Crystal record: NbMoSi (Pnma)

This crystal was modelled from HfMoSi (Pnma) by replacing Hf by Nb.

r2SCAN: meta-GGA DFT (VASP), gave the structure
PET-OMat-S: machine-learned potential, relaxed for itself
HLE17: meta-GGA DFT (VASP), at the r2SCAN geometry

Computing times, on virtual CPUs of a shared Intel Xeon server
Method | k-points | One run
r2SCAN (VASP) | 4×9×4 | not given
r2SCAN (GPAW) | 4×9×4 | 3.9 min on 8 CPUs
HLE17 (VASP) | 4×9×4 | not given
PET-OMat-S | n/a | under 1 s on 1 CPU
One run is the wall time to compute the 12-atom cell from scratch, at fixed geometry with those k-points, plus any analysis of its bands, orbitals and charges, which differs between methods.

HLE17 is the meta-GGA TPSS with its exchange raised by a quarter and its correlation halved, for band gaps. The density of states is a broadened average over interpolated bands, and can be 20% or more from the value at the Fermi level itself.

data_NbMoSi
_symmetry_space_group_name_H-M 'Pnma'
_symmetry_Int_Tables_number 62
_cell_length_a 6.783
_cell_length_b 3.398
_cell_length_c 8.066
_cell_angle_alpha 90
_cell_angle_beta 90
_cell_angle_gamma 90
loop_
_atom_site_label
_atom_site_fract_x
_atom_site_fract_y
_atom_site_fract_z
Si1 0.2549 0.25 0.1408
Mo1 0.1367 0.25 0.4372
Nb1 0.039 0.25 0.8363

Property | r2SCAN | PET-OMat-S | HLE17
Formation energy (eV/atom) | −0.529 | −0.510 | n/a
Volume per atom (Å³) | 15.49 | 15.69 | n/a
Bulk modulus (GPa) | n/a | 206 | n/a
Density of states within 0.4 eV of E_F (states/eV per atom) | 0.65 | n/a | 0.73

It has no band gap in r2SCAN, and the states at the Fermi level are mainly Mo d and Nb d.

At 0 K, PET-OMat-S finds no imaginary vibration in a supercell of 24 atoms.